MgTi4Co5 (P4/mmm)

The starting structure is a calculated one from the Alexandria database (agm003638723).

PBEsol: plane-wave DFT (VASP), gave the structure
SevenNet-0: machine-learned potential, relaxed for itself
MS1: meta-GGA DFT (VASP), relaxed for itself
r2SCAN: meta-GGA DFT (VASP), relaxed for itself

Computing times, on virtual CPUs of a shared Intel Xeon server
Method | k-points | One run
PBEsol (VASP) | 10×10×2 | not given
MS1 (VASP) | 10×10×2 | not given
r2SCAN (VASP) | 10×10×2 | not given
SevenNet-0 | n/a | under 1 s on 1 CPU
PBEsol+DMFT (w2dynamics) | 12×12×2 | 13 min on 16 CPUs
One run is the wall time to compute the 10-atom cell from scratch, at fixed geometry with those k-points, plus any analysis of its bands, orbitals and charges, which differs between methods. DMFT's k-points and times are for primitive cells, which can have fewer atoms, and one run covers its bands and all the iterations of its loop.

MS1 is a meta-GGA “made simple”, with one fitted parameter. The density of states is a broadened average over interpolated bands, and can be 20% or more from the value at the Fermi level itself. The spins were started parallel, and another order may lie lower.

The crystal is tetragonal (P4/mmm). Its primitive cell in POSCAR format:
MgTi4Co5
1.0
2.9344 0 0
0 2.9344 0
0 0 14.8389
Mg Ti Co
1 4 5
Direct
0 0 0
0 0 0.2013
0 0 0.7987
0 0 0.4013
0 0 0.5987
0.5 0.5 0.5
0.5 0.5 0.1169
0.5 0.5 0.8831
0.5 0.5 0.3043
0.5 0.5 0.6957

Property | Method and value
Formation energy (eV/atom) | PBEsol gives −0.361, SevenNet-0 gives −0.390
Spin moment per atom (μB) | PBEsol gives 0.00, MS1 gives 0.37, r2SCAN gives 0.33
Volume per atom (Å³) | PBEsol gives 12.78, SevenNet-0 gives 13.65
Bulk modulus (GPa) | SevenNet-0 gives 146
Density of states at E_F (states/eV per atom) | PBEsol gives 1.04, MS1 gives 0.44, r2SCAN gives 0.45

It has no band gap in PBEsol, and the states at the Fermi level are mainly Co d and Ti d. In GPAW, PBEsol converged to another spin state. With 14×14×3 k-points in place of 10×10×2, PBEsol converged to another spin state. The force field EAM has no result, as it relaxes the crystal to another structure. Dynamical mean-field theory (PBEsol+DMFT in w2dynamics; U = 7.3 eV and J = 0.88 eV on Co d; U = 3.7 eV and J = 0.57 eV on Ti d) describes the paramagnet at 600 K. Such results depend on U and J. The paramagnet is a Fermi liquid. It has a mass enhancement of 1.5 and no large unscreened d moment.

At 0 K, SevenNet-0 finds no imaginary vibration in a supercell of 40 atoms.